Relaxed structures: Hg4Te3Se

In Hg4Te3Se, every Hg atom was replaced by Be, Mg, Zn or Cd. Each began in the structure of Hg4Te3Se, and the atoms and the lattice relaxed within its symmetry.

Hg4Te3Se (P-43m), relaxed in revTPSS (VASP):
{"group": "P-43m", "cell": {"a": 6.49}, "sites": [["Hg", "4e", 0.2571, 0.2571, 0.2571], ["Se", "1b", 0.5, 0.5, 0.5], ["Te", "3d", 0, 0, 0.5]]}

Be4Te3Se (P-43m), relaxed in r2SCAN (VASP):
{"group": "P-43m", "cell": {"a": 5.543}, "sites": [["Be", "4e", 0.2606, 0.2606, 0.2606], ["Se", "1b", 0.5, 0.5, 0.5], ["Te", "3d", 0, 0, 0.5]]}

Be4Te3Se (P-43m), relaxed in revTPSS (VASP):
{"group": "P-43m", "cell": {"a": 5.53}, "sites": [["Be", "4e", 0.2606, 0.2606, 0.2606], ["Se", "1b", 0.5, 0.5, 0.5], ["Te", "3d", 0, 0, 0.5]]}

Mg4Te3Se (P-43m), relaxed in revTPSS (VASP):
{"group": "P-43m", "cell": {"a": 6.35}, "sites": [["Mg", "4e", 0.2612, 0.2612, 0.2612], ["Se", "1b", 0.5, 0.5, 0.5], ["Te", "3d", 0, 0, 0.5]]}

Zn4Te3Se (P-43m), relaxed in revTPSS (VASP):
{"group": "P-43m", "cell": {"a": 5.982}, "sites": [["Se", "1b", 0.5, 0.5, 0.5], ["Te", "3d", 0, 0, 0.5], ["Zn", "4e", 0.2589, 0.2589, 0.2589]]}

Cd4Te3Se (P-43m), relaxed in revTPSS (VASP):
{"group": "P-43m", "cell": {"a": 6.458}, "sites": [["Cd", "4e", 0.2585, 0.2585, 0.2585], ["Se", "1b", 0.5, 0.5, 0.5], ["Te", "3d", 0, 0, 0.5]]}

Cd4Te3Se (P-43m), held on the lattice of Hg4Te3Se, relaxed in r2SCAN (VASP):
{"group": "P-43m", "cell": {"a": 6.484}, "sites": [["Cd", "4e", 0.2588, 0.2588, 0.2588], ["Se", "1b", 0.5, 0.5, 0.5], ["Te", "3d", 0, 0, 0.5]]}

Cd4Te3Se (P-43m), held on the lattice of Hg4Te3Se, relaxed in revTPSS (VASP):
{"group": "P-43m", "cell": {"a": 6.491}, "sites": [["Cd", "4e", 0.2584, 0.2584, 0.2584], ["Se", "1b", 0.5, 0.5, 0.5], ["Te", "3d", 0, 0, 0.5]]}
